Relaxed structures: TaRe3S4Te4

In TaRe3S4Te4, one Te atom in 16 (next to 3 Re) was replaced by P, As or Sb. All runs used one cell of 48 atoms, in which the atoms and the lattice relaxed.

TaRe3S4Te4 (R3m), relaxed in r2SCAN+D3(BJ)-ATM:
{"group": "R3m", "cell": {"a": 7.06, "c": 18.334}, "sites": [["Re", "9b", 0.0725, 0.5363, 0.6332], ["S", "3a", 0, 0, 0.8735], ["S", "9b", 0.0174, 0.5087, 0.3739], ["Ta", "3a", 0, 0, 0.0945], ["Te", "3a", 0, 0, 0.3704], ["Te", "9b", 0.0039, 0.502, 0.8801]]}

P substituting for Te (next to 3 Re) in TaRe3S4Te4 (R3m), 1 in 16, relaxed in r2SCAN:
{"group": "R3m", "cell": {"a": 14.148, "c": 18.426}, "sites": [["P", "3a", 0, 0, 0.3323], ["Re", "9b", 0.0993, 0.1985, 0.3001], ["Re", "9b", 0.1302, 0.0651, 0.9676], ["Re", "18c", 0.1004, 0.3968, 0.301], ["S", "3a", 0, 0, 0.8751], ["S", "9b", 0.0019, 0.501, 0.8757], ["S", "9b", 0.0874, 0.1747, 0.0416], ["S", "9b", 0.1609, 0.0805, 0.7085], ["S", "18c", 0.0908, 0.4143, 0.0407], ["Ta", "3a", 0, 0, 0.0959], ["Ta", "9b", 0.0036, 0.5018, 0.0945], ["Te", "9b", 0.0843, 0.1686, 0.5479], ["Te", "9b", 0.167, 0.334, 0.7053], ["Te", "9b", 0.1685, 0.0843, 0.2125], ["Te", "18c", 0.0858, 0.4157, 0.5476]]}

P substituting for Te (next to 3 Re) in TaRe3S4Te4 (R3m), 1 in 16, relaxed in PBEsol:
{"group": "R3m", "cell": {"a": 13.996, "c": 18.162}, "sites": [["P", "3a", 0, 0, 0.3328], ["Re", "9b", 0.099, 0.198, 0.3002], ["Re", "9b", 0.1308, 0.0654, 0.9674], ["Re", "18c", 0.1002, 0.3971, 0.3013], ["S", "3a", 0, 0, 0.8732], ["S", "9b", 0.0016, 0.5008, 0.8743], ["S", "9b", 0.0886, 0.1771, 0.0415], ["S", "9b", 0.1589, 0.0794, 0.7093], ["S", "18c", 0.0921, 0.4132, 0.0409], ["Ta", "3a", 0, 0, 0.0965], ["Ta", "9b", 0.004, 0.502, 0.0957], ["Te", "9b", 0.0839, 0.1678, 0.5482], ["Te", "9b", 0.1671, 0.3341, 0.7062], ["Te", "9b", 0.1695, 0.0848, 0.2115], ["Te", "18c", 0.0848, 0.4159, 0.5469]]}

P substituting for Te (next to 3 Re) in TaRe3S4Te4 (R3m), 1 in 16, relaxed in r2SCAN+D3(BJ)-ATM:
{"group": "R3m", "cell": {"a": 14.078, "c": 18.304}, "sites": [["P", "3a", 0, 0, 0.3329], ["Re", "9b", 0.0992, 0.1984, 0.3002], ["Re", "9b", 0.1304, 0.0652, 0.9678], ["Re", "18c", 0.1003, 0.397, 0.3009], ["S", "3a", 0, 0, 0.8744], ["S", "9b", 0.0019, 0.501, 0.8748], ["S", "9b", 0.0879, 0.1757, 0.0421], ["S", "9b", 0.1599, 0.0799, 0.7088], ["S", "18c", 0.0911, 0.4137, 0.041], ["Ta", "3a", 0, 0, 0.0964], ["Ta", "9b", 0.0035, 0.5017, 0.0948], ["Te", "9b", 0.0839, 0.1678, 0.5474], ["Te", "9b", 0.1669, 0.3339, 0.7058], ["Te", "9b", 0.1692, 0.0846, 0.2122], ["Te", "18c", 0.0857, 0.4161, 0.5473]]}

P substituting for Te (next to 3 Re) in TaRe3S4Te4 (R3m), 1 in 16, relaxed in HSE06:
{"group": "R3m", "cell": {"a": 14.039, "c": 18.454}, "sites": [["P", "3a", 0, 0, 0.3297], ["Re", "9b", 0.0996, 0.1991, 0.2998], ["Re", "9b", 0.1301, 0.065, 0.9688], ["Re", "18c", 0.1002, 0.397, 0.3005], ["S", "3a", 0, 0, 0.8767], ["S", "9b", 0.0016, 0.5008, 0.8758], ["S", "9b", 0.0877, 0.1753, 0.0424], ["S", "9b", 0.1601, 0.0801, 0.7074], ["S", "18c", 0.0907, 0.414, 0.0402], ["Ta", "3a", 0, 0, 0.0964], ["Ta", "9b", 0.0028, 0.5014, 0.0935], ["Te", "9b", 0.0847, 0.1694, 0.5479], ["Te", "9b", 0.1668, 0.3336, 0.7054], ["Te", "9b", 0.1689, 0.0845, 0.2129], ["Te", "18c", 0.0875, 0.4167, 0.5485]]}

As substituting for Te (next to 3 Re) in TaRe3S4Te4 (R3m), 1 in 16, relaxed in r2SCAN:
{"group": "R3m", "cell": {"a": 14.194, "c": 18.373}, "sites": [["As", "3a", 0, 0, 0.3416], ["Re", "9b", 0.1013, 0.2026, 0.3002], ["Re", "9b", 0.13, 0.065, 0.9679], ["Re", "18c", 0.1013, 0.3984, 0.3003], ["S", "3a", 0, 0, 0.8753], ["S", "9b", 0.0001, 0.5001, 0.8747], ["S", "9b", 0.0871, 0.1742, 0.0421], ["S", "9b", 0.1592, 0.0796, 0.7076], ["S", "18c", 0.0883, 0.4132, 0.0404], ["Ta", "3a", 0, 0, 0.0967], ["Ta", "9b", 0.001, 0.5005, 0.0942], ["Te", "9b", 0.0844, 0.1688, 0.5464], ["Te", "9b", 0.1668, 0.3337, 0.7049], ["Te", "9b", 0.1674, 0.0837, 0.214], ["Te", "18c", 0.0861, 0.4159, 0.5477]]}

As substituting for Te (next to 3 Re) in TaRe3S4Te4 (R3m), 1 in 16, relaxed in PBEsol:
{"group": "R3m", "cell": {"a": 14.043, "c": 18.097}, "sites": [["As", "3a", 0, 0, 0.3437], ["Re", "9b", 0.101, 0.202, 0.3003], ["Re", "9b", 0.1306, 0.0653, 0.9676], ["Re", "18c", 0.1011, 0.3987, 0.3006], ["S", "3a", 0, 0, 0.8733], ["S", "9b", 0.0883, 0.1766, 0.042], ["S", "9b", 0.1569, 0.0785, 0.7083], ["S", "9b", 0.1667, 0.3334, 0.2065], ["S", "18c", 0.0895, 0.412, 0.0407], ["Ta", "3a", 0, 0, 0.0973], ["Ta", "9b", 0.0012, 0.5006, 0.0954], ["Te", "9b", 0.084, 0.1679, 0.5464], ["Te", "9b", 0.1669, 0.3338, 0.7057], ["Te", "9b", 0.1681, 0.0841, 0.2133], ["Te", "18c", 0.085, 0.4162, 0.547]]}

As substituting for Te (next to 3 Re) in TaRe3S4Te4 (R3m), 1 in 16, relaxed in r2SCAN+D3(BJ)-ATM:
{"group": "R3m", "cell": {"a": 14.125, "c": 18.245}, "sites": [["As", "3a", 0, 0, 0.3426], ["Re", "9b", 0.1012, 0.2024, 0.3002], ["Re", "9b", 0.1302, 0.0651, 0.9679], ["Re", "18c", 0.1012, 0.3986, 0.3003], ["S", "3a", 0, 0, 0.8744], ["S", "9b", 0.0002, 0.5001, 0.8738], ["S", "9b", 0.0876, 0.1752, 0.0424], ["S", "9b", 0.1582, 0.0791, 0.7079], ["S", "18c", 0.0887, 0.4127, 0.0408], ["Ta", "3a", 0, 0, 0.097], ["Ta", "9b", 0.0009, 0.5004, 0.0945], ["Te", "9b", 0.084, 0.1681, 0.546], ["Te", "9b", 0.1668, 0.3336, 0.7054], ["Te", "9b", 0.168, 0.084, 0.2137], ["Te", "18c", 0.0858, 0.4163, 0.5473]]}

As substituting for Te (next to 3 Re) in TaRe3S4Te4 (R3m), 1 in 16, relaxed in HSE06:
{"group": "R3m", "cell": {"a": 14.088, "c": 18.392}, "sites": [["As", "3a", 0, 0, 0.3386], ["Re", "9b", 0.1016, 0.2031, 0.2999], ["Re", "9b", 0.1298, 0.0649, 0.9691], ["Re", "18c", 0.1011, 0.3986, 0.2999], ["S", "3a", 0, 0, 0.8769], ["S", "9b", 0.0874, 0.1747, 0.0429], ["S", "9b", 0.1583, 0.0792, 0.7065], ["S", "9b", 0.1668, 0.3335, 0.2081], ["S", "18c", 0.0881, 0.4129, 0.04], ["Ta", "3a", 0, 0, 0.0972], ["Ta", "9b", 0.0001, 0.5, 0.0933], ["Te", "9b", 0, 0.5, 0.3716], ["Te", "9b", 0.0848, 0.1696, 0.5463], ["Te", "9b", 0.168, 0.084, 0.2144], ["Te", "18c", 0.0878, 0.4169, 0.5485]]}

Sb substituting for Te (next to 3 Re) in TaRe3S4Te4 (R3m), 1 in 16, relaxed in r2SCAN:
{"group": "R3m", "cell": {"a": 14.277, "c": 18.27}, "sites": [["Re", "9b", 0.104, 0.208, 0.3005], ["Re", "9b", 0.1295, 0.0647, 0.9682], ["Re", "18c", 0.1026, 0.4007, 0.2991], ["S", "3a", 0, 0, 0.8753], ["S", "9b", 0.0866, 0.1732, 0.0429], ["S", "9b", 0.1564, 0.0782, 0.7056], ["S", "9b", 0.1678, 0.3356, 0.2063], ["S", "18c", 0.0841, 0.4116, 0.0404], ["Sb", "3a", 0, 0, 0.3564], ["Ta", "3a", 0, 0, 0.0978], ["Ta", "9b", 0.1685, 0.3371, 0.4273], ["Te", "9b", 0.0003, 0.5002, 0.3706], ["Te", "9b", 0.0849, 0.1698, 0.544], ["Te", "9b", 0.1655, 0.0828, 0.2167], ["Te", "18c", 0.0866, 0.4167, 0.5479]]}

Sb substituting for Te (next to 3 Re) in TaRe3S4Te4 (R3m), 1 in 16, relaxed in PBEsol:
{"group": "R3m", "cell": {"a": 14.121, "c": 17.991}, "sites": [["Re", "9b", 0.1036, 0.2071, 0.3006], ["Re", "9b", 0.1301, 0.0651, 0.9679], ["Re", "18c", 0.1024, 0.4009, 0.2992], ["S", "3a", 0, 0, 0.8733], ["S", "9b", 0.0878, 0.1757, 0.0428], ["S", "9b", 0.154, 0.077, 0.706], ["S", "9b", 0.1677, 0.3354, 0.2047], ["S", "18c", 0.0853, 0.4105, 0.0408], ["Sb", "3a", 0, 0, 0.3611], ["Ta", "3a", 0, 0, 0.0983], ["Ta", "9b", 0.1686, 0.3372, 0.4285], ["Te", "9b", 0.0003, 0.5001, 0.3711], ["Te", "9b", 0.0844, 0.1687, 0.5434], ["Te", "9b", 0.1657, 0.0829, 0.2162], ["Te", "18c", 0.0853, 0.4171, 0.5472]]}

Sb substituting for Te (next to 3 Re) in TaRe3S4Te4 (R3m), 1 in 16, relaxed in r2SCAN+D3(BJ)-ATM:
{"group": "R3m", "cell": {"a": 14.208, "c": 18.144}, "sites": [["Re", "9b", 0.1039, 0.2077, 0.3005], ["Re", "9b", 0.1297, 0.0649, 0.9681], ["Re", "18c", 0.1024, 0.4008, 0.2991], ["S", "3a", 0, 0, 0.8744], ["S", "9b", 0.0871, 0.1742, 0.0432], ["S", "9b", 0.1554, 0.0777, 0.7059], ["S", "9b", 0.1677, 0.3355, 0.2054], ["S", "18c", 0.0846, 0.4111, 0.0408], ["Sb", "3a", 0, 0, 0.3578], ["Ta", "3a", 0, 0, 0.0981], ["Ta", "9b", 0.1686, 0.3372, 0.4276], ["Te", "9b", 0.0003, 0.5002, 0.3711], ["Te", "9b", 0.0845, 0.169, 0.5435], ["Te", "9b", 0.166, 0.083, 0.2164], ["Te", "18c", 0.0862, 0.4171, 0.5475]]}

Sb substituting for Te (next to 3 Re) in TaRe3S4Te4 (R3m), 1 in 16, relaxed in HSE06:
{"group": "R3m", "cell": {"a": 14.164, "c": 18.305}, "sites": [["Re", "9b", 0.1042, 0.2083, 0.3004], ["Re", "9b", 0.1294, 0.0647, 0.9696], ["Re", "18c", 0.1023, 0.4008, 0.2986], ["S", "3a", 0, 0, 0.8772], ["S", "9b", 0.0869, 0.1738, 0.044], ["S", "9b", 0.1554, 0.0777, 0.7042], ["S", "9b", 0.1678, 0.3355, 0.2065], ["S", "18c", 0.0837, 0.4111, 0.04], ["Sb", "3a", 0, 0, 0.3537], ["Ta", "3a", 0, 0, 0.0986], ["Ta", "9b", 0.169, 0.3381, 0.4261], ["Te", "9b", 0.0007, 0.5003, 0.3708], ["Te", "9b", 0.0855, 0.171, 0.5434], ["Te", "9b", 0.1663, 0.0832, 0.2171], ["Te", "18c", 0.0886, 0.418, 0.5488]]}
